Tetragonal Co2NiCu2Al5 from first principles

The starting structure is that of AlCu (Pm-3m), with 1/5 of the Cu replaced by Ni and 2/5 of the Cu replaced by Co in one ordered arrangement.

How was it computed?
VASP relaxed the cell in PBEsol, with PBE PAW potentials (Al, Co, Ni, Cu), a 500 eV cutoff, Gaussian smearing of 0.1 eV. That geometry also served for r2SCAN (Quantum ESPRESSO). A copy was also relaxed with the machine-learned potential PET-OMat-S.

Computing times, on virtual CPUs of a shared Intel Xeon server
Method | k-points | One run
PBEsol (VASP) | 11×11×2 | not given
r2SCAN (Quantum ESPRESSO) | 11×11×2 | 12 min on 16 CPUs
PET-OMat-S | n/a | under 1 s on 1 CPU
One run is the wall time to compute the 10-atom cell from scratch, at fixed geometry with those k-points, plus any analysis of its bands, orbitals and charges, which differs between methods.

The density of states is a broadened average over interpolated bands, and can be 20% or more from the value at the Fermi level itself. The spins were started parallel, and another order may lie lower.

Where are the atoms?
The crystal is tetragonal (P4mm). Its primitive cell in extended XYZ format, in Å:
10
Lattice="2.8549 0 0 0 2.8549 0 0 0 14.727" pbc="T T T"
Al 0 0 14.631
Al 0 0 3.051
Al 0 0 5.926
Al 0 0 8.714
Al 0 0 11.858
Co 1.427 1.427 7.328
Co 1.427 1.427 13.259
Ni 1.427 1.427 4.478
Cu 1.427 1.427 1.466
Cu 1.427 1.427 10.288

What does the calculation predict?
Property | Method and value
Formation energy (eV/atom) | PBEsol gives −0.485, PET-OMat-S gives −0.463
Bulk modulus (GPa) | PET-OMat-S gives 143
Density of states within 0.4 eV of E_F (states/eV per atom) | PBEsol gives 0.38, r2SCAN gives 0.29

What is known of its stability?
At 0 K, PET-OMat-S finds no imaginary vibration in a supercell of 40 atoms.